Relaxed structures: W3Mo2

One point defect at a time was put into W3Mo2: W vacancy (next to 4 Mo and 4 W); Mo-on-W antisite (next to 8 W); H interstitial. The perfect cell has 25 atoms. Its lattice was held, and the atoms relaxed.

A neutral W vacancy (next to 4 Mo and 4 W) in W3Mo2 (I4/mmm), 25-atom cell, relaxed in PBEsol:
{"group": "I4", "cell": {"a": 7.03, "c": 15.725}, "sites": [["Mo", "2a", 0, 0, 0.3006], ["Mo", "2a", 0, 0, 0.8994], ["Mo", "8c", 0.0985, 0.699, 0.3986], ["Mo", "8c", 0.1006, 0.7025, 0.7999], ["W", "2a", 0, 0, 0.1002], ["W", "2a", 0, 0, 0.4998], ["W", "8c", 0.0987, 0.699, 0.0004], ["W", "8c", 0.1006, 0.7026, 0.6006], ["W", "8c", 0.1025, 0.6981, 0.2004]]}

A neutral Mo-on-W antisite (next to 8 W) in W3Mo2 (I4/mmm), 25-atom cell, relaxed in PBEsol:
{"group": "I4/m", "cell": {"a": 7.03, "c": 15.725}, "sites": [["Mo", "2b", 0, 0, 0.5], ["Mo", "4e", 0, 0, 0.2996], ["Mo", "16i", 0.1, 0.6999, 0.2003], ["W", "4e", 0, 0, 0.1006], ["W", "8h", 0.0999, 0.6998, 0], ["W", "16i", 0.0999, 0.7003, 0.3995]]}

A neutral H interstitial in W3Mo2 (I4/mmm), 25-atom cell, relaxed in PBEsol:
{"group": "I-4", "cell": {"a": 7.03, "c": 15.725}, "sites": [["H", "2d", 0, 0.5, 0.75], ["Mo", "4e", 0, 0, 0.3002], ["Mo", "8g", 0.0998, 0.6998, 0.2], ["Mo", "8g", 0.1037, 0.7074, 0.802], ["W", "2b", 0, 0, 0.5], ["W", "4e", 0, 0, 0.0998], ["W", "8g", 0.0989, 0.6993, 0.3998], ["W", "8g", 0.1003, 0.7011, 0.6001], ["W", "8g", 0.1004, 0.7, 0.0001]]}
